Relaxed structures: Ti4Pt3NiGe4

In Ti4Pt3NiGe4, one Ni atom in 4 was replaced by Co or Pd. All runs used one cell of 48 atoms, in which the atoms and the lattice relaxed.

Ti4Pt3NiGe4 (R3m), relaxed in HSEsol:
{"group": "R3m", "cell": {"a": 4.11, "c": 40.286}, "sites": [["Ge", "3a", 0, 0, 0.1215], ["Ge", "3a", 0, 0, 0.3778], ["Ge", "3a", 0, 0, 0.626], ["Ge", "3a", 0, 0, 0.8741], ["Ni", "3a", 0, 0, 0.0623], ["Pt", "3a", 0, 0, 0.3143], ["Pt", "3a", 0, 0, 0.5626], ["Pt", "3a", 0, 0, 0.8108], ["Ti", "3a", 0, 0, 0.0031], ["Ti", "3a", 0, 0, 0.2509], ["Ti", "3a", 0, 0, 0.4991], ["Ti", "3a", 0, 0, 0.7475]]}

Co substituting for Ni in Ti4Pt3NiGe4 (R3m), 1 in 4, relaxed in r2SCAN:
{"group": "R3m", "cell": {"a": 8.295, "c": 40.786}, "sites": [["Co", "3a", 0, 0, 0.4379], ["Ge", "3a", 0, 0, 0.1219], ["Ge", "3a", 0, 0, 0.3792], ["Ge", "3a", 0, 0, 0.6261], ["Ge", "3a", 0, 0, 0.8741], ["Ge", "9b", 0, 0.5, 0.626], ["Ge", "9b", 0.0016, 0.5008, 0.1222], ["Ge", "9b", 0.1669, 0.3338, 0.7122], ["Ge", "9b", 0.167, 0.334, 0.2073], ["Ni", "9b", 0.0012, 0.5006, 0.4378], ["Pt", "3a", 0, 0, 0.1857], ["Pt", "3a", 0, 0, 0.6891], ["Pt", "3a", 0, 0, 0.9374], ["Pt", "9b", 0, 0.5, 0.9374], ["Pt", "9b", 0.1668, 0.3336, 0.0224], ["Pt", "9b", 0.1671, 0.3342, 0.519], ["Ti", "3a", 0, 0, 0.001], ["Ti", "3a", 0, 0, 0.2489], ["Ti", "3a", 0, 0, 0.4955], ["Ti", "3a", 0, 0, 0.7526], ["Ti", "9b", 0, 0.5, 0.4965], ["Ti", "9b", 0, 0.5, 0.0009], ["Ti", "9b", 0.0001, 0.5001, 0.2489], ["Ti", "9b", 0.1691, 0.3383, 0.0861]]}

Co substituting for Ni in Ti4Pt3NiGe4 (R3m), 1 in 4, relaxed in PBEsol:
{"group": "R3m", "cell": {"a": 8.254, "c": 40.609}, "sites": [["Co", "3a", 0, 0, 0.4379], ["Ge", "3a", 0, 0, 0.1219], ["Ge", "3a", 0, 0, 0.3792], ["Ge", "3a", 0, 0, 0.6261], ["Ge", "3a", 0, 0, 0.8742], ["Ge", "9b", 0, 0.5, 0.6261], ["Ge", "9b", 0.0017, 0.5008, 0.1221], ["Ge", "9b", 0.1669, 0.3338, 0.7123], ["Ge", "9b", 0.167, 0.334, 0.2073], ["Ni", "9b", 0.0011, 0.5005, 0.4378], ["Pt", "3a", 0, 0, 0.1856], ["Pt", "3a", 0, 0, 0.6892], ["Pt", "3a", 0, 0, 0.9374], ["Pt", "9b", "1/6", 0.3333, 0.2707], ["Pt", "9b", 0.1668, 0.3336, 0.0224], ["Pt", "9b", 0.1671, 0.3341, 0.5189], ["Ti", "3a", 0, 0, 0.001], ["Ti", "3a", 0, 0, 0.2488], ["Ti", "3a", 0, 0, 0.4955], ["Ti", "3a", 0, 0, 0.7527], ["Ti", "9b", 0, 0.5, 0.0009], ["Ti", "9b", 0.0001, 0.5, 0.4965], ["Ti", "9b", 0.0001, 0.5001, 0.2489], ["Ti", "9b", 0.169, 0.3379, 0.0861]]}

Co substituting for Ni in Ti4Pt3NiGe4 (R3m), 1 in 4, relaxed in r2SCAN+rVV10:
{"group": "R3m", "cell": {"a": 8.271, "c": 40.676}, "sites": [["Co", "3a", 0, 0, 0.5621], ["Ge", "3a", 0, 0, 0.1259], ["Ge", "3a", 0, 0, 0.3739], ["Ge", "3a", 0, 0, 0.6208], ["Ge", "3a", 0, 0, 0.8781], ["Ge", "9b", 0.0004, 0.5002, 0.6211], ["Ge", "9b", 0.0007, 0.5003, 0.126], ["Ge", "9b", 0.1667, 0.3334, 0.7073], ["Ge", "9b", 0.1674, 0.3349, 0.2111], ["Ni", "9b", 0.1673, 0.3345, 0.8955], ["Pt", "3a", 0, 0, 0.0626], ["Pt", "3a", 0, 0, 0.3108], ["Pt", "3a", 0, 0, 0.8143], ["Pt", "9b", 0.0003, 0.5002, 0.3109], ["Pt", "9b", 0.0009, 0.5004, 0.8144], ["Pt", "9b", 0.1667, 0.3333, 0.3959], ["Ti", "3a", 0, 0, 0.2473], ["Ti", "3a", 0, 0, 0.5045], ["Ti", "3a", 0, 0, 0.7511], ["Ti", "3a", 0, 0, 0.999], ["Ti", "9b", 0.0048, 0.5024, 0.2472], ["Ti", "9b", 0.1667, 0.3334, 0.8369], ["Ti", "9b", 0.1667, 0.3334, 0.3324], ["Ti", "9b", 0.1667, 0.3335, 0.0844]]}

Co substituting for Ni in Ti4Pt3NiGe4 (R3m), 1 in 4, relaxed in HSE06:
{"group": "R3m", "cell": {"a": 8.272, "c": 40.656}, "sites": [["Co", "3a", 0, 0, 0.0621], ["Ge", "3a", 0, 0, 0.1209], ["Ge", "3a", 0, 0, 0.3781], ["Ge", "3a", 0, 0, 0.6259], ["Ge", "3a", 0, 0, 0.8739], ["Ge", "9b", 0.0006, 0.5003, 0.1211], ["Ge", "9b", 0.0008, 0.5004, 0.626], ["Ge", "9b", 0.1667, 0.3334, 0.2073], ["Ge", "9b", 0.1673, 0.3346, 0.7111], ["Ni", "9b", 0.1674, 0.3348, 0.3955], ["Pt", "3a", 0, 0, 0.3142], ["Pt", "3a", 0, 0, 0.5626], ["Pt", "3a", 0, 0, 0.8109], ["Pt", "9b", 0.0004, 0.5002, 0.8109], ["Pt", "9b", 0.0009, 0.5005, 0.3143], ["Pt", "9b", 0.1667, 0.3333, 0.8959], ["Ti", "3a", 0, 0, 0.0047], ["Ti", "3a", 0, 0, 0.2511], ["Ti", "3a", 0, 0, 0.499], ["Ti", "3a", 0, 0, 0.7475], ["Ti", "9b", 0.0001, 0.5001, 0.0035], ["Ti", "9b", 0.0061, 0.5031, 0.7472], ["Ti", "9b", 0.1667, 0.3334, 0.8324], ["Ti", "9b", 0.1667, 0.3335, 0.5844]]}

Pd substituting for Ni in Ti4Pt3NiGe4 (R3m), 1 in 4, relaxed in r2SCAN:
{"group": "R3m", "cell": {"a": 8.329, "c": 40.815}, "sites": [["Ge", "3a", 0, 0, 0.1257], ["Ge", "3a", 0, 0, 0.3742], ["Ge", "3a", 0, 0, 0.6238], ["Ge", "3a", 0, 0, 0.8772], ["Ge", "9b", 0.0001, 0.5, 0.3743], ["Ge", "9b", 0.0086, 0.5043, 0.8772], ["Ge", "9b", 0.167, 0.3339, 0.9551], ["Ge", "9b", 0.1672, 0.3343, 0.4591], ["Ni", "9b", 0.0009, 0.5004, 0.5624], ["Pd", "3a", 0, 0, 0.5623], ["Pt", "3a", 0, 0, 0.0625], ["Pt", "3a", 0, 0, 0.311], ["Pt", "3a", 0, 0, 0.8142], ["Pt", "9b", 0.0007, 0.5003, 0.8138], ["Pt", "9b", 0.1667, 0.3333, 0.3959], ["Pt", "9b", 0.1673, 0.3347, 0.6446], ["Ti", "3a", 0, 0, 0.2477], ["Ti", "3a", 0, 0, 0.5008], ["Ti", "3a", 0, 0, 0.7508], ["Ti", "3a", 0, 0, 0.9993], ["Ti", "9b", 0, 0.5, 0.7507], ["Ti", "9b", 0.0003, 0.5002, 0.9993], ["Ti", "9b", 0.1671, 0.3342, 0.8361], ["Ti", "9b", 0.171, 0.342, 0.5816]]}

Pd substituting for Ni in Ti4Pt3NiGe4 (R3m), 1 in 4, relaxed in PBEsol:
{"group": "R3m", "cell": {"a": 8.29, "c": 40.625}, "sites": [["Ge", "3a", 0, 0, 0.1258], ["Ge", "3a", 0, 0, 0.3743], ["Ge", "3a", 0, 0, 0.6227], ["Ge", "3a", 0, 0, 0.8763], ["Ge", "9b", 0.0006, 0.5003, 0.8783], ["Ge", "9b", 0.001, 0.5005, 0.3742], ["Ge", "9b", 0.1667, 0.3334, 0.459], ["Ge", "9b", 0.1709, 0.3418, 0.956], ["Ni", "9b", 0.1671, 0.3342, 0.271], ["Pd", "3a", 0, 0, 0.9377], ["Pt", "3a", 0, 0, 0.1891], ["Pt", "3a", 0, 0, 0.4375], ["Pt", "3a", 0, 0, 0.6857], ["Pt", "9b", 0, 0.5, 0.4374], ["Pt", "9b", 0.0014, 0.5007, 0.1888], ["Pt", "9b", 0.167, 0.334, 0.0195], ["Ti", "3a", 0, 0, 0.2524], ["Ti", "3a", 0, 0, 0.5007], ["Ti", "3a", 0, 0, 0.7491], ["Ti", "3a", 0, 0, 0.9992], ["Ti", "9b", 0.0008, 0.5004, 0.9971], ["Ti", "9b", 0.0087, 0.5044, 0.2518], ["Ti", "9b", 0.1667, 0.3334, 0.0826], ["Ti", "9b", 0.1668, 0.3337, 0.834]]}

Pd substituting for Ni in Ti4Pt3NiGe4 (R3m), 1 in 4, relaxed in r2SCAN+rVV10:
{"group": "R3m", "cell": {"a": 8.306, "c": 40.701}, "sites": [["Ge", "3a", 0, 0, 0.1257], ["Ge", "3a", 0, 0, 0.3742], ["Ge", "3a", 0, 0, 0.6238], ["Ge", "3a", 0, 0, 0.8772], ["Ge", "9b", 0.0001, 0.5, 0.3743], ["Ge", "9b", 0.0086, 0.5043, 0.8773], ["Ge", "9b", 0.167, 0.3339, 0.9551], ["Ge", "9b", 0.1672, 0.3343, 0.4591], ["Ni", "9b", 0.0009, 0.5004, 0.5624], ["Pd", "3a", 0, 0, 0.5623], ["Pt", "3a", 0, 0, 0.0625], ["Pt", "3a", 0, 0, 0.311], ["Pt", "3a", 0, 0, 0.8142], ["Pt", "9b", 0.0007, 0.5003, 0.8138], ["Pt", "9b", 0.1667, 0.3333, 0.3959], ["Pt", "9b", 0.1673, 0.3347, 0.6446], ["Ti", "3a", 0, 0, 0.2476], ["Ti", "3a", 0, 0, 0.5008], ["Ti", "3a", 0, 0, 0.7508], ["Ti", "3a", 0, 0, 0.9993], ["Ti", "9b", 0, 0.5, 0.7507], ["Ti", "9b", 0.0003, 0.5002, 0.9993], ["Ti", "9b", 0.1671, 0.3341, 0.8362], ["Ti", "9b", 0.171, 0.342, 0.5815]]}

Pd substituting for Ni in Ti4Pt3NiGe4 (R3m), 1 in 4, relaxed in HSEsol:
{"group": "R3m", "cell": {"a": 8.245, "c": 40.385}, "sites": [["Ge", "3a", 0, 0, 0.1238], ["Ge", "3a", 0, 0, 0.3772], ["Ge", "3a", 0, 0, 0.6258], ["Ge", "3a", 0, 0, 0.8742], ["Ge", "9b", 0.0001, 0.5, 0.8743], ["Ge", "9b", 0.0083, 0.5041, 0.3773], ["Ge", "9b", 0.167, 0.334, 0.4551], ["Ge", "9b", 0.1671, 0.3343, 0.9592], ["Ni", "9b", 0.0009, 0.5004, 0.0624], ["Pd", "3a", 0, 0, 0.0623], ["Pt", "3a", 0, 0, 0.3142], ["Pt", "3a", 0, 0, 0.5625], ["Pt", "3a", 0, 0, 0.8109], ["Pt", "9b", 0.0007, 0.5004, 0.3138], ["Pt", "9b", 0.1667, 0.3333, 0.8959], ["Pt", "9b", 0.1673, 0.3347, 0.1445], ["Ti", "3a", 0, 0, 0.0008], ["Ti", "3a", 0, 0, 0.2508], ["Ti", "3a", 0, 0, 0.4993], ["Ti", "3a", 0, 0, 0.7476], ["Ti", "9b", 0.0001, 0.5, 0.2507], ["Ti", "9b", 0.0003, 0.5002, 0.4993], ["Ti", "9b", 0.1671, 0.3342, 0.3362], ["Ti", "9b", 0.1711, 0.3422, 0.0815]]}

Pd substituting for Ni in Ti4Pt3NiGe4 (R3m), 1 in 4, relaxed in HSE06:
{"group": "R3m", "cell": {"a": 8.307, "c": 40.684}, "sites": [["Ge", "3a", 0, 0, 0.1228], ["Ge", "3a", 0, 0, 0.3762], ["Ge", "3a", 0, 0, 0.6258], ["Ge", "3a", 0, 0, 0.8743], ["Ge", "9b", 0.0006, 0.5003, 0.3781], ["Ge", "9b", 0.001, 0.5005, 0.8742], ["Ge", "9b", 0.1667, 0.3334, 0.959], ["Ge", "9b", 0.1708, 0.3415, 0.4561], ["Ni", "9b", 0.1671, 0.3342, 0.7709], ["Pd", "3a", 0, 0, 0.4377], ["Pt", "3a", 0, 0, 0.1859], ["Pt", "3a", 0, 0, 0.689], ["Pt", "3a", 0, 0, 0.9375], ["Pt", "9b", 0, 0.5, 0.9374], ["Pt", "9b", 0.0013, 0.5007, 0.6888], ["Pt", "9b", 0.167, 0.334, 0.5196], ["Ti", "3a", 0, 0, 0.0007], ["Ti", "3a", 0, 0, 0.2492], ["Ti", "3a", 0, 0, 0.4992], ["Ti", "3a", 0, 0, 0.7524], ["Ti", "9b", 0.0009, 0.5004, 0.4973], ["Ti", "9b", 0.0087, 0.5043, 0.7517], ["Ti", "9b", 0.1667, 0.3334, 0.5827], ["Ti", "9b", 0.1668, 0.3336, 0.334]]}
